Relaxed structures: Bi5SbS4Te5

One point defect at a time was put into Bi5SbS4Te5: Bi-on-Te antisite (next to 2 Bi and 1 Sb); Bi vacancy (site 2 of 5). The perfect cell has 30 atoms. Its lattice was held, and the atoms relaxed.

Bi5SbS4Te5 (P1), relaxed in rVV10:
30
Lattice="0 -8.5995 0 10.0934 -2.1499 0.2008 1.4753 2.1499 11.0424" pbc="T T T"
Te 4.026 -6.449 0.753
Te 4.026 -2.15 0.753
Bi 8.153 -8.6 1.655
Bi 8.153 -4.3 1.655
Bi 2.411 -8.599 2.265
Bi 2.411 -4.3 2.265
Te 6.582 -6.449 3.224
Te 6.582 -2.15 3.224
Te 10.422 -8.599 3.958
Te 10.422 -4.299 3.958
S 4.129 -4.301 4.52
S 4.129 -0.001 4.52
Sb 8.587 -6.448 5.505
Sb 8.587 -2.148 5.505
Bi 2.955 -6.45 5.878
Bi 2.955 -2.151 5.878
S 7.432 -8.598 6.804
S 7.432 -4.298 6.804
Te 11.069 -6.45 7.553
Te 11.069 -2.15 7.553
S 4.686 -6.451 8.014
S 4.686 -2.152 8.014
Bi 9.096 -4.299 9.033
Bi 9.096 0.001 9.033
Bi 3.488 -4.302 9.403
Bi 3.488 -0.003 9.403
S 7.922 -6.449 10.398
S 7.922 -2.149 10.398
Te 1.591 -6.45 10.983
Te 1.591 -2.151 10.983

Bi5SbS4Te5 (P1), relaxed in r2SCAN+D3(BJ):
30
Lattice="0 -8.4221 0 10.1959 -2.1055 0.164 1.4547 2.1055 10.8082" pbc="T T T"
Te 3.983 -6.316 0.731
Te 3.983 -2.105 0.731
Bi 8.264 -8.421 1.596
Bi 8.264 -4.21 1.596
Bi 2.39 -8.422 2.216
Bi 2.39 -4.211 2.216
Te 6.723 -6.316 3.144
Te 6.723 -2.105 3.144
Te 10.534 -8.422 3.828
Te 10.534 -4.211 3.828
S 4.065 -4.212 4.41
S 4.065 -0.001 4.41
Sb 8.738 -6.314 5.337
Sb 8.738 -2.103 5.337
Bi 2.901 -6.318 5.741
Bi 2.901 -2.107 5.741
S 7.606 -8.422 6.611
S 7.606 -4.211 6.611
Te 11.157 -6.317 7.357
Te 11.157 -2.106 7.357
S 4.591 -6.318 7.846
S 4.591 -2.107 7.846
Bi 9.226 -4.211 8.82
Bi 9.226 0 8.82
Bi 3.417 -4.212 9.22
Bi 3.417 -0.001 9.22
S 8.064 -6.316 10.158
S 8.064 -2.105 10.158
Te 1.547 -6.317 10.763
Te 1.547 -2.106 10.763

A neutral Bi-on-Te antisite (next to 2 Bi and 1 Sb) in Bi5SbS4Te5 (P1), 30-atom cell, relaxed in rVV10:
30
Lattice="0 -8.5995 0 10.0934 -2.1499 0.2008 1.4753 2.1499 11.0424" pbc="T T T"
Te 4.045 -2.122 0.77
Te 4.111 -6.469 0.856
Bi 8.083 -8.573 1.649
Bi 8.073 -4.323 1.653
Bi 2.487 -4.281 2.227
Bi 2.289 -0.015 2.308
Bi 6.376 -6.454 3.208
Te 6.597 -2.145 3.217
Te 10.409 -8.608 3.946
Te 10.383 -4.289 3.931
S 4.159 -4.329 4.496
S 4.146 0.022 4.505
Sb 8.749 -2.149 5.386
Sb 8.419 -6.448 5.701
Bi 2.955 -6.47 5.861
Bi 3.031 -2.131 5.886
S 7.435 -8.515 6.905
S 7.427 -4.379 6.889
Te 0.979 -4.283 7.324
Te 0.989 -0.022 7.343
S 4.728 -2.152 7.93
S 4.694 -6.449 7.951
Bi 9.105 -4.284 9.078
Bi 9.113 -0.011 9.076
Bi 3.467 -4.329 9.355
Bi 3.518 0.015 9.402
S 7.914 -6.458 10.396
S 7.875 -2.14 10.353
Te 1.713 -6.453 10.909
Te 1.642 -2.148 10.977

A neutral Bi-on-Te antisite (next to 2 Bi and 1 Sb) in Bi5SbS4Te5 (P1), 30-atom cell, relaxed in r2SCAN+D3(BJ):
30
Lattice="0 -8.4221 0 10.1959 -2.1055 0.164 1.4547 2.1055 10.8082" pbc="T T T"
Te 4.01 -2.08 0.743
Te 4.107 -6.345 0.827
Bi 8.167 -8.38 1.606
Bi 8.153 -4.249 1.586
Bi 2.52 -4.208 2.171
Bi 2.283 -0.015 2.243
Bi 6.459 -6.317 3.126
Te 6.742 -2.105 3.148
Te 10.53 -8.433 3.816
Te 10.501 -4.204 3.792
S 4.117 -4.234 4.39
S 4.098 0.02 4.403
Sb 8.937 -2.122 5.177
Sb 8.522 -6.319 5.527
Bi 2.914 -6.341 5.722
Bi 2.975 -2.078 5.747
S 7.587 -8.298 6.743
S 7.594 -4.317 6.709
Te 0.986 -0.015 7.186
Te 11.153 -6.303 7.318
S 4.595 -6.311 7.794
S 4.623 -2.106 7.765
Bi 9.25 -4.205 8.858
Bi 9.239 0.006 8.856
Bi 3.388 -4.238 9.173
Bi 3.43 0.015 9.221
S 8.017 -2.098 10.103
S 8.052 -6.318 10.163
Te 1.67 -6.314 10.706
Te 1.596 -2.103 10.77

A neutral Bi vacancy (site 2 of 5) in Bi5SbS4Te5 (P1), 30-atom cell, relaxed in rVV10:
29
Lattice="0 -8.5995 0 10.0934 -2.1499 0.2008 1.4753 2.1499 11.0424" pbc="T T T"
Te 4.069 -6.444 0.872
Te 4.23 -2.144 1.005
Bi 8.424 -8.624 1.444
Bi 8.181 -4.342 1.529
Bi 2.387 -8.532 2.362
Bi 2.359 -4.271 2.397
Te 6.343 -2.134 2.887
Te 6.585 -6.511 3.151
Te 10.415 -8.597 3.935
Te 10.333 -4.314 3.93
S 4.077 -4.33 4.506
S 4.12 -0.004 4.57
Sb 8.543 -6.198 5.485
Sb 8.586 -1.991 5.696
Bi 3.044 -6.48 5.993
Bi 3.025 -2.171 5.986
S 7.405 -4.263 6.78
S 7.402 -0.069 6.9
Te 10.895 -2.15 7.506
Te 11.019 -6.485 7.561
S 4.732 -6.399 7.962
S 4.697 -2.256 7.958
Bi 9.107 -4.32 9.089
Bi 9.048 -0.007 9.101
Bi 3.639 -4.338 9.244
S 7.927 -6.444 10.412
S 7.867 -2.21 10.387
Te 1.546 -2.093 10.893
Te 1.605 2.027 10.946

A neutral Bi vacancy (site 2 of 5) in Bi5SbS4Te5 (P1), 30-atom cell, relaxed in r2SCAN+D3(BJ):
29
Lattice="0 -8.4221 0 10.1959 -2.1055 0.164 1.4547 2.1055 10.8082" pbc="T T T"
Te 4.057 -6.308 0.836
Te 4.287 -2.098 1.023
Bi 8.49 -8.452 1.427
Bi 8.247 -4.237 1.481
Bi 2.427 -8.346 2.294
Bi 2.378 -4.191 2.326
Te 6.393 -2.097 2.812
Te 6.72 -6.359 3.122
Te 10.574 -8.406 3.801
Te 10.467 -4.218 3.78
S 4.014 -4.254 4.402
S 4.057 0.006 4.465
Sb 8.731 -6.031 5.256
Sb 8.731 -1.949 5.525
Bi 2.944 -2.14 5.835
Bi 2.972 -6.343 5.858
S 7.584 -4.175 6.54
S 7.557 -0.128 6.722
Te 10.976 -2.114 7.311
Te 11.104 -6.348 7.381
S 4.651 -6.228 7.782
S 4.593 -2.22 7.764
Bi 9.231 -4.246 8.885
Bi 9.173 -0.024 8.89
Bi 3.564 -4.238 9.048
S 8.057 -6.316 10.186
S 7.992 -2.168 10.152
Te 1.511 1.997 10.749
Te 11.629 -4.175 10.868
